Crystal record: TaNbPN (P1)

TaNbPN was modelled from TaNbP2 (Imm2; itself made from NbP by substitution) by replacing 50% of the P by N in an ordered pattern.

How was it computed?
PBEsol: plane-wave DFT (VASP), gave the structure
HSE06: hybrid DFT (VASP), at the PBEsol geometry
PET-MAD-S 1.6: machine-learned potential, relaxed for itself

Computing times, on virtual CPUs of a shared server
Method | k-points | One run
PBEsol (VASP) | 6×5×6 | 4.7 min on 1 CPU
HSE06 (VASP) | 3×3×3 | 5.5 min on 8 CPUs
PET-MAD-S 1.6 | n/a | 1.1 s on 1 CPU
One run is the wall time to compute the 8-atom cell from scratch, at fixed geometry with those k-points, plus any analysis of its bands, orbitals and charges, which differs between methods.

The HSE06 k-mesh misses a band edge, which was reached by a step of 0.20 eV along the PBEsol bands. The formation energy's elemental references include orthorhombic P.

Where are the atoms?
The crystal is triclinic (P1). Its primitive cell in POSCAR format:
TaNbPN
1.0
3.1337 3.1274 -0.0372
3.1634 -3.1574 -0.0008
-1.5348 -1.5328 -5.3666
P N Nb Ta
2 2 2 2
Direct
0.4048 0.5073 0.8257
0.4053 0.7421 0.3277
0.919 0.0156 0.8408
0.9151 0.2346 0.3307
0.9898 0.78 0.5052
0.5222 0.2399 0.5006
0.9903 0.4707 0.0063
0.523 0.0098 0.0021

What is known of its stability?
At 0 K, PET-MAD-S 1.6 finds no imaginary vibration in a supercell of 64 atoms. Its PBEsol energy of mixing from TaNbP2 and TaNbN2 in the Imm2 structure is +352 meV/atom.

What does the calculation predict?
Method | Band gap (eV) | Formation energy (eV/atom) | Volume per atom (Å³) | Bulk modulus (GPa)
PBEsol | 0.10 | −0.852 | 13.32 | n/a
HSE06 | 0.23 | n/a | n/a | n/a
PET-MAD-S 1.6 | n/a | −0.846 | 13.54 | 222

The PBEsol gap is so narrow that the bands may be crossed or inverted.